Relaxed structures: Hf5Nb3C8

The Nb and Hf atoms of Hf5Nb3C8 were arranged in different patterns on the sites that they share. All patterns used one cell of 16 atoms with 8 of these sites, and the atoms and the lattice relaxed.

Hf5Nb3C8 (P4/mmm), P4/mmm order with 17% unlike pairs, relaxed in PBEsol (GPAW):
{"group": "P4/mmm", "cell": {"a": 3.218, "c": 18.201}, "sites": [["C", "1c", 0.5, 0.5, 0], ["C", "1d", 0.5, 0.5, 0.5], ["C", "2g", 0, 0, 0.1275], ["C", "2g", 0, 0, 0.379], ["C", "2h", 0.5, 0.5, 0.2558], ["Hf", "1a", 0, 0, 0], ["Hf", "2g", 0, 0, 0.2539], ["Hf", "2h", 0.5, 0.5, 0.127], ["Nb", "1b", 0, 0, 0.5], ["Nb", "2h", 0.5, 0.5, 0.3785]]}

Hf5Nb3C8 (P4/mmm), P4/mmm order with 50% unlike pairs, relaxed in PBEsol (GPAW):
{"group": "P4/mmm", "cell": {"a": 3.221, "c": 18.132}, "sites": [["C", "1c", 0.5, 0.5, 0], ["C", "1d", 0.5, 0.5, 0.5], ["C", "2g", 0, 0, 0.1245], ["C", "2g", 0, 0, 0.3771], ["C", "2h", 0.5, 0.5, 0.2472], ["Hf", "1a", 0, 0, 0], ["Hf", "2g", 0, 0, 0.2488], ["Hf", "2h", 0.5, 0.5, 0.3752], ["Nb", "1b", 0, 0, 0.5], ["Nb", "2h", 0.5, 0.5, 0.1242]]}
